Relaxed structures: Lu6In2O

Biaxial strain was applied to Lu6In2O in the (001) plane. Positive strain is tensile. Indices refer to the conventional cell of the ordered crystal (Fm-3m). The atoms and the rest of the lattice relaxed, so that the only stress is the imposed one.

Lu6In2O (Fm-3m), -1% biaxial strain in the (001) plane, relaxed in r2SCAN (VASP):
{"group": "I4/mmm", "cell": {"a": 6.588, "c": 9.496}, "sites": [["In", "4d", 0, 0.5, 0.25], ["Lu", "4e", 0, 0, 0.248], ["Lu", "8h", 0.2495, 0.2495, 0.5], ["O", "2a", 0, 0, 0]]}

Lu6In2O (Fm-3m), -1% biaxial strain in the (001) plane, relaxed in PBEsol (VASP):
{"group": "I4/mmm", "cell": {"a": 6.512, "c": 9.365}, "sites": [["In", "4d", 0, 0.5, 0.25], ["Lu", "4e", 0, 0, 0.2483], ["Lu", "8h", 0.2497, 0.2497, 0.5], ["O", "2a", 0, 0, 0]]}

Lu6In2O (Fm-3m), +1% biaxial strain in the (001) plane, relaxed in r2SCAN (VASP):
{"group": "I4/mmm", "cell": {"a": 6.721, "c": 9.324}, "sites": [["In", "4d", 0, 0.5, 0.25], ["Lu", "4e", 0, 0, 0.251], ["Lu", "8h", 0.2487, 0.2487, 0], ["O", "2a", 0, 0, 0]]}

Lu6In2O (Fm-3m), +1% biaxial strain in the (001) plane, relaxed in PBEsol (VASP):
{"group": "I4/mmm", "cell": {"a": 6.644, "c": 9.231}, "sites": [["In", "4d", 0, 0.5, 0.25], ["Lu", "4e", 0, 0, 0.2507], ["Lu", "8h", 0.2486, 0.2486, 0], ["O", "2a", 0, 0, 0]]}

Lu6In2O (Fm-3m), +2% biaxial strain in the (001) plane, relaxed in r2SCAN (VASP):
{"group": "I4/mmm", "cell": {"a": 6.788, "c": 9.253}, "sites": [["In", "4d", 0, 0.5, 0.25], ["Lu", "4e", 0, 0, 0.2523], ["Lu", "8h", 0.2479, 0.2479, 0], ["O", "2a", 0, 0, 0]]}

Lu6In2O (Fm-3m), +2% biaxial strain in the (001) plane, relaxed in PBEsol (VASP):
{"group": "I4/mmm", "cell": {"a": 6.71, "c": 9.156}, "sites": [["In", "4d", 0, 0.5, 0.25], ["Lu", "4e", 0, 0, 0.252], ["Lu", "8h", 0.2478, 0.2478, 0], ["O", "2a", 0, 0, 0]]}

Lu6In2O (Fm-3m), +2% biaxial strain in the (001) plane, other dimensions held, relaxed in r2SCAN (VASP):
{"group": "I4/mmm", "cell": {"a": 6.788, "c": 9.411}, "sites": [["In", "4d", 0, 0.5, 0.25], ["Lu", "4e", 0, 0, 0.2507], ["Lu", "8h", 0.2482, 0.2482, 0], ["O", "2a", 0, 0, 0]]}

Lu6In2O (Fm-3m), +2% biaxial strain in the (001) plane, other dimensions held, relaxed in PBEsol (VASP):
{"group": "I4/mmm", "cell": {"a": 6.71, "c": 9.303}, "sites": [["In", "4d", 0, 0.5, 0.25], ["Lu", "4e", 0, 0, 0.2504], ["Lu", "8h", 0.2482, 0.2482, 0], ["O", "2a", 0, 0, 0]]}
